Relaxed structures: Tl3WO3F3

Hydrostatic pressure was applied to Tl3WO3F3. The atoms and the lattice relaxed at each pressure.

Tl3WO3F3 (R3), relaxed in PBEsol (VASP):
{"group": "R3", "cell": {"a": 6.403, "c": 15.433}, "sites": [["F", "9b", 0.129, 0.7126, 0.3192], ["O", "9b", 0.0546, 0.4531, 0.4644], ["Tl", "3a", 0, 0, 0.0075], ["Tl", "3a", 0, 0, 0.2371], ["Tl", "3a", 0, 0, 0.4975], ["W", "3a", 0, 0, 0.7471]]}

Tl3WO3F3 (R3), at 2 GPa, relaxed in HSE06 (VASP):
{"group": "R3", "cell": {"a": 6.484, "c": 15.008}, "sites": [["F", "9b", 0.1302, 0.7093, 0.3189], ["O", "9b", 0.0611, 0.2709, 0.8014], ["Tl", "3a", 0, 0, 0.2384], ["Tl", "3a", 0, 0, 0.4922], ["Tl", "3a", 0, 0, 0.9986], ["W", "3a", 0, 0, 0.7493]]}

Tl3WO3F3 (R3), at 2 GPa, relaxed in PBEsol (VASP):
{"group": "R3", "cell": {"a": 6.449, "c": 14.271}, "sites": [["F", "9b", 0.1223, 0.6979, 0.3153], ["O", "9b", 0.0531, 0.2717, 0.8059], ["Tl", "3a", 0, 0, 0.2407], ["Tl", "3a", 0, 0, 0.486], ["Tl", "3a", 0, 0, 0.9991], ["W", "3a", 0, 0, 0.7502]]}

Tl3WO3F3 (R3), at 2 GPa, relaxed in r2SCAN (VASP):
{"group": "R3", "cell": {"a": 6.479, "c": 14.463}, "sites": [["F", "9b", 0.1252, 0.701, 0.3156], ["O", "9b", 0.0574, 0.2714, 0.8047], ["Tl", "3a", 0, 0, 0.2417], ["Tl", "3a", 0, 0, 0.4882], ["Tl", "3a", 0, 0, 0.9987], ["W", "3a", 0, 0, 0.7501]]}

Tl3WO3F3 (R3), at 4 GPa, relaxed in HSE06 (VASP):
{"group": "R3", "cell": {"a": 6.461, "c": 14.426}, "sites": [["F", "9b", 0.1262, 0.7025, 0.3165], ["O", "9b", 0.0562, 0.2697, 0.8048], ["Tl", "3a", 0, 0, 0.2406], ["Tl", "3a", 0, 0, 0.4866], ["Tl", "3a", 0, 0, 0.9981], ["W", "3a", 0, 0, 0.7503]]}

Tl3WO3F3 (R3), at 4 GPa, relaxed in PBEsol (VASP):
{"group": "R3", "cell": {"a": 6.411, "c": 13.901}, "sites": [["F", "9b", 0.1195, 0.694, 0.3135], ["O", "9b", 0.0499, 0.2717, 0.808], ["Tl", "3a", 0, 0, 0.0002], ["Tl", "3a", 0, 0, 0.2419], ["Tl", "3a", 0, 0, 0.4822], ["W", "3a", 0, 0, 0.7508]]}

Tl3WO3F3 (R3), at 4 GPa, relaxed in r2SCAN (VASP):
{"group": "R3", "cell": {"a": 6.44, "c": 14.097}, "sites": [["F", "9b", 0.1223, 0.6968, 0.3139], ["O", "9b", 0.0545, 0.2716, 0.8067], ["Tl", "3a", 0, 0, 0.243], ["Tl", "3a", 0, 0, 0.4844], ["Tl", "3a", 0, 0, 0.9999], ["W", "3a", 0, 0, 0.7507]]}

Tl3WO3F3 (R3), at 8 GPa, relaxed in HSE06 (VASP):
{"group": "R3", "cell": {"a": 6.388, "c": 13.798}, "sites": [["F", "9b", 0.121, 0.695, 0.3133], ["O", "9b", 0.0506, 0.27, 0.8083], ["Tl", "3a", 0, 0, 0.0005], ["Tl", "3a", 0, 0, 0.2423], ["Tl", "3a", 0, 0, 0.4808], ["W", "3a", 0, 0, 0.7511]]}

Tl3WO3F3 (R3), at 8 GPa, relaxed in PBEsol (VASP):
{"group": "R3", "cell": {"a": 6.335, "c": 13.435}, "sites": [["F", "9b", 0.1155, 0.6891, 0.3111], ["O", "9b", 0.0456, 0.2727, 0.8107], ["Tl", "3a", 0, 0, 0.0023], ["Tl", "3a", 0, 0, 0.2427], ["Tl", "3a", 0, 0, 0.4779], ["W", "3a", 0, 0, 0.7514]]}

Tl3WO3F3 (R3), at 8 GPa, relaxed in r2SCAN (VASP):
{"group": "R3", "cell": {"a": 6.365, "c": 13.611}, "sites": [["F", "9b", 0.1178, 0.691, 0.3114], ["O", "9b", 0.0497, 0.2723, 0.8095], ["Tl", "3a", 0, 0, 0.0018], ["Tl", "3a", 0, 0, 0.2439], ["Tl", "3a", 0, 0, 0.4799], ["W", "3a", 0, 0, 0.7513]]}
